Relaxed structures: Mg3CdZn3O7

In Mg3CdZn3O7, every Cd atom was replaced by Ge, Sn or Hg. Each began in the structure of Mg3CdZn3O7, and the atoms and the lattice relaxed within its symmetry.

Mg3GeZn3O7 (R3m), unstable to distortion according to a learned potential, relaxed in PBEsol (VASP):
{"group": "R3m", "cell": {"a": 3.239, "c": 57.265}, "sites": [["Ge", "3a", 0, 0, 0.1438], ["Mg", "3a", 0, 0, 0.2866], ["Mg", "3a", 0, 0, 0.5741], ["Mg", "3a", 0, 0, 0.8615], ["O", "3a", 0, 0, 0.0339], ["O", "3a", 0, 0, 0.1842], ["O", "3a", 0, 0, 0.3213], ["O", "3a", 0, 0, 0.4586], ["O", "3a", 0, 0, 0.6089], ["O", "3a", 0, 0, 0.7463], ["O", "3a", 0, 0, 0.8964], ["Zn", "3a", 0, 0, 0.4238], ["Zn", "3a", 0, 0, 0.7115], ["Zn", "3a", 0, 0, 0.9992]]}

Mg3SnZn3O7 (R3m), unstable to distortion according to a learned potential, relaxed in PBEsol (VASP):
{"group": "R3m", "cell": {"a": 3.241, "c": 58.119}, "sites": [["Mg", "3a", 0, 0, 0.1368], ["Mg", "3a", 0, 0, 0.4249], ["Mg", "3a", 0, 0, 0.713], ["O", "3a", 0, 0, 0.1026], ["O", "3a", 0, 0, 0.2552], ["O", "3a", 0, 0, 0.3907], ["O", "3a", 0, 0, 0.5437], ["O", "3a", 0, 0, 0.6789], ["O", "3a", 0, 0, 0.8139], ["O", "3a", 0, 0, 0.9669], ["Sn", "3a", 0, 0, 0.855], ["Zn", "3a", 0, 0, 0.001], ["Zn", "3a", 0, 0, 0.2894], ["Zn", "3a", 0, 0, 0.5777]]}

Mg3HgZn3O7 (R3m), relaxed in PBEsol (VASP):
{"group": "R3m", "cell": {"a": 3.257, "c": 57.241}, "sites": [["Hg", "3a", 0, 0, 0.8542], ["Mg", "3a", 0, 0, 0.1387], ["Mg", "3a", 0, 0, 0.426], ["Mg", "3a", 0, 0, 0.7134], ["O", "3a", 0, 0, 0.1041], ["O", "3a", 0, 0, 0.2541], ["O", "3a", 0, 0, 0.3915], ["O", "3a", 0, 0, 0.5423], ["O", "3a", 0, 0, 0.679], ["O", "3a", 0, 0, 0.8152], ["O", "3a", 0, 0, 0.9664], ["Zn", "3a", 0, 0, 0.0007], ["Zn", "3a", 0, 0, 0.2884], ["Zn", "3a", 0, 0, 0.5761]]}

Mg3GeZn3O7 (R3m), held on the lattice of Mg3CdZn3O7, relaxed in r2SCAN (VASP):
{"group": "R3m", "cell": {"a": 3.26, "c": 56.703}, "sites": [["Ge", "3a", 0, 0, 0.1434], ["Mg", "3a", 0, 0, 0.2863], ["Mg", "3a", 0, 0, 0.5742], ["Mg", "3a", 0, 0, 0.8619], ["O", "3a", 0, 0, 0.0338], ["O", "3a", 0, 0, 0.1851], ["O", "3a", 0, 0, 0.3213], ["O", "3a", 0, 0, 0.4586], ["O", "3a", 0, 0, 0.6092], ["O", "3a", 0, 0, 0.7462], ["O", "3a", 0, 0, 0.897], ["Zn", "3a", 0, 0, 0.4233], ["Zn", "3a", 0, 0, 0.7109], ["Zn", "3a", 0, 0, 0.9987]]}

Mg3GeZn3O7 (R3m), held on the lattice of Mg3CdZn3O7, relaxed in PBEsol (VASP):
{"group": "R3m", "cell": {"a": 3.263, "c": 56.638}, "sites": [["Ge", "3a", 0, 0, 0.1435], ["Mg", "3a", 0, 0, 0.2865], ["Mg", "3a", 0, 0, 0.574], ["Mg", "3a", 0, 0, 0.8614], ["O", "3a", 0, 0, 0.0341], ["O", "3a", 0, 0, 0.1843], ["O", "3a", 0, 0, 0.3215], ["O", "3a", 0, 0, 0.4587], ["O", "3a", 0, 0, 0.6091], ["O", "3a", 0, 0, 0.7464], ["O", "3a", 0, 0, 0.8965], ["Zn", "3a", 0, 0, 0.4236], ["Zn", "3a", 0, 0, 0.7113], ["Zn", "3a", 0, 0, 0.9991]]}
